Relaxed structures: HfZr2Se3Te2S

In HfZr2Se3Te2S, every Hf atom was replaced by Ti, Nb, Sn or Pt. Each began in the structure of HfZr2Se3Te2S, and the atoms and the lattice relaxed within its symmetry.

TiZr2Se3Te2S (Cm), relaxed in rev-vdW-DF2 (VASP):
{"group": "Cm", "cell": {"a": 14.078, "b": 3.713, "c": 9.333, "beta": 108.56}, "sites": [["S", "2a", 0.3108, 0.5, 0.8505], ["Se", "2a", 0.0329, 0.5, 0.8076], ["Se", "2a", 0.1352, 0, 0.5114], ["Se", "2a", 0.1959, 0, 0.1601], ["Te", "2a", 0.3716, 0.5, 0.4658], ["Te", "2a", 0.4579, 0, 0.2005], ["Ti", "2a", 0.1651, 0.5, 0.3346], ["Zr", "2a", 0.0036, 0, 0.993], ["Zr", "2a", 0.3269, 0, 0.6764]]}

NbZr2Se3Te2S (Cm), relaxed in rev-vdW-DF2 (VASP):
{"group": "Cm", "cell": {"a": 14.18, "b": 3.687, "c": 9.303, "beta": 109.49}, "sites": [["Nb", "2a", 0.3349, 0, 0.6655], ["S", "2a", 0.1902, 0, 0.1512], ["Se", "2a", 0.3023, 0.5, 0.846], ["Se", "2a", 0.3666, 0.5, 0.4836], ["Se", "2a", 0.4666, 0, 0.1903], ["Te", "2a", 0.045, 0.5, 0.7988], ["Te", "2a", 0.1254, 0, 0.5346], ["Zr", "2a", 0.1712, 0.5, 0.325], ["Zr", "2a", 0.4978, 0.5, 0.0049]]}

SnZr2Se3Te2S (Cm), relaxed in rev-vdW-DF2 (VASP):
{"group": "Cm", "cell": {"a": 14.244, "b": 3.813, "c": 9.446, "beta": 105.77}, "sites": [["S", "2a", 0.3128, 0.5, 0.862], ["Se", "2a", 0.0276, 0.5, 0.7985], ["Se", "2a", 0.1422, 0, 0.5361], ["Se", "2a", 0.1899, 0, 0.1271], ["Sn", "2a", 0.1682, 0.5, 0.3305], ["Te", "2a", 0.3754, 0.5, 0.481], ["Te", "2a", 0.4571, 0, 0.1926], ["Zr", "2a", 0.0007, 0, 0.9801], ["Zr", "2a", 0.3261, 0, 0.6921]]}

PtZr2Se3Te2S (Cm), relaxed in rev-vdW-DF2 (VASP):
{"group": "Cm", "cell": {"a": 14.489, "b": 3.759, "c": 9.171, "beta": 110.12}, "sites": [["Pt", "2a", 0.3305, 0, 0.6363], ["S", "2a", 0.1857, 0, 0.1559], ["Se", "2a", 0.3133, 0.5, 0.8143], ["Se", "2a", 0.3697, 0.5, 0.473], ["Se", "2a", 0.4618, 0, 0.1991], ["Te", "2a", 0.0275, 0.5, 0.7994], ["Te", "2a", 0.1286, 0, 0.542], ["Zr", "2a", 0.0031, 0, 0.0312], ["Zr", "2a", 0.1798, 0.5, 0.3489]]}

TiZr2Se3Te2S (Cm), held on the lattice of HfZr2Se3Te2S, relaxed in r2SCAN+D3(BJ) (VASP):
{"group": "Cm", "cell": {"a": 14.442, "b": 3.823, "c": 9.446, "beta": 108.3}, "sites": [["S", "2a", 0.316, 0.5, 0.8458], ["Se", "2a", 0.0273, 0.5, 0.8122], ["Se", "2a", 0.141, 0, 0.5099], ["Se", "2a", 0.1901, 0, 0.162], ["Te", "2a", 0.3662, 0.5, 0.4663], ["Te", "2a", 0.4635, 0, 0.1999], ["Ti", "2a", 0.1653, 0.5, 0.3348], ["Zr", "2a", 0.0032, 0, 0.9938], ["Zr", "2a", 0.3273, 0, 0.6752]]}

TiZr2Se3Te2S (Cm), held on the lattice of HfZr2Se3Te2S, relaxed in rev-vdW-DF2 (VASP):
{"group": "Cm", "cell": {"a": 14.361, "b": 3.789, "c": 9.366, "beta": 108.15}, "sites": [["S", "2a", 0.3147, 0.5, 0.8499], ["Se", "2a", 0.0289, 0.5, 0.8079], ["Se", "2a", 0.1387, 0, 0.5121], ["Se", "2a", 0.1925, 0, 0.1598], ["Te", "2a", 0.368, 0.5, 0.4648], ["Te", "2a", 0.4617, 0, 0.2017], ["Ti", "2a", 0.1652, 0.5, 0.3345], ["Zr", "2a", 0.0038, 0, 0.993], ["Zr", "2a", 0.3266, 0, 0.6763]]}
